Cubic CaSc2GeO6 from first principles

This crystal was derived from PbTi2SnO6 (Fm-3m; itself made from PbTiO3 by substitution) by replacing Pb by Ba, then replacing Ba by Ca, then replacing Sn by Ge, then replacing Ti by Sc.

Structure relaxed by PBEsol in the program Quantum ESPRESSO. Relaxed separately: the machine-learned potential PET-OMat-S.

Computing times, on virtual CPUs of a shared server
Method | k-points | One run
PBEsol (Quantum ESPRESSO) | 8×8×8 | 2.2 min on 2 CPUs
PET-OMat-S | n/a | under 1 s on 1 CPU
One run is the wall time to compute the 10-atom cell from scratch, at fixed geometry with those k-points, plus any analysis of its bands, orbitals and charges, which differs between methods.

A machine-learned potential finds that this structure, once disturbed, distorts and gains at least 648 meV per atom. The density of states is a broadened average over interpolated bands, and can be 20% or more from the value at the Fermi level itself.

The crystal is cubic (Fm-3m). Its primitive cell in extended XYZ format, in Å:
10
Lattice="0 4.0279 4.0279 4.0279 0 4.0279 4.0279 4.0279 0" pbc="T T T"
O 2.014 0 2.014
O 2.014 2.014 0
O 0 2.014 2.014
O 2.014 4.028 2.014
O 2.014 2.014 4.028
O 4.028 2.014 2.014
Sc 2.014 2.014 2.014
Sc 6.042 6.042 6.042
Ge 4.028 4.028 4.028
Ca 0 0 0

At 0 K, PET-OMat-S finds it unstable, with imaginary vibration at the zone centre (down to 232i cm⁻¹).

Property | PBEsol | PET-OMat-S
Formation energy (eV/atom) | −2.173 | n/a
Volume per atom (Å³) | 13.07 | 13.64
Bulk modulus (GPa) | n/a | 118
Density of states at E_F (states/eV per atom) | 0.88 | n/a

It has no band gap in PBEsol, and the states at the Fermi level are mainly O p.